Orthorhombic PtGe2Se3 from first principles

This crystal was built from SnGe2Te3 (Immm; itself made from GeTe by substitution) by replacing Sn by Pb, then replacing Te by Se, then replacing Pb by Pt.

We optimised the atoms and lattice with plane-wave PBEsol in GPAW, keeping the symmetry. For comparison we relaxed it with the machine-learned potential SevenNet-l3i5.

Computing times, on virtual CPUs of a shared Intel Xeon server
Method | k-points | One run
PBEsol (GPAW) | 10×10×10 | 2.3 min on 8 CPUs
r2SCAN (VASP) | 10×10×10 | not given
HSE06 (VASP) | 5×5×5 | not given
SevenNet-l3i5 | n/a | under 1 s on 1 CPU
One run is the wall time to compute the 6-atom cell from scratch, at fixed geometry with those k-points, plus any analysis of its bands, orbitals and charges, which differs between methods.

A machine-learned potential finds that this structure, once disturbed, distorts and gains at least 30 meV per atom. The density of states is a broadened average over interpolated bands, and can be 20% or more from the value at the Fermi level itself.

{"space_group": "Immm (No. 71)", "abc_angstrom": [3.867, 5.421, 11.26], "angles": [90, 90, 90], "sites": [["Ge", "4i", 0, 0, 0.329], ["Pt", "2a", 0, 0, 0], ["Se", "2d", 0, 0.5, 0], ["Se", "4j", 0.5, 0, 0.151]]}

Property | PBEsol | SevenNet-l3i5
Formation energy (eV/atom) | −0.174 | −0.122
Volume per atom (Å³) | 19.67 | 21.22
Density of states at E_F (states/eV per atom) | 0.37 | n/a

It has no band gap in PBEsol, and the states at the Fermi level are mainly Pt d and Se p.

At 0 K, SevenNet-l3i5 finds it unstable, with imaginary vibration at the zone centre (down to 100i cm⁻¹).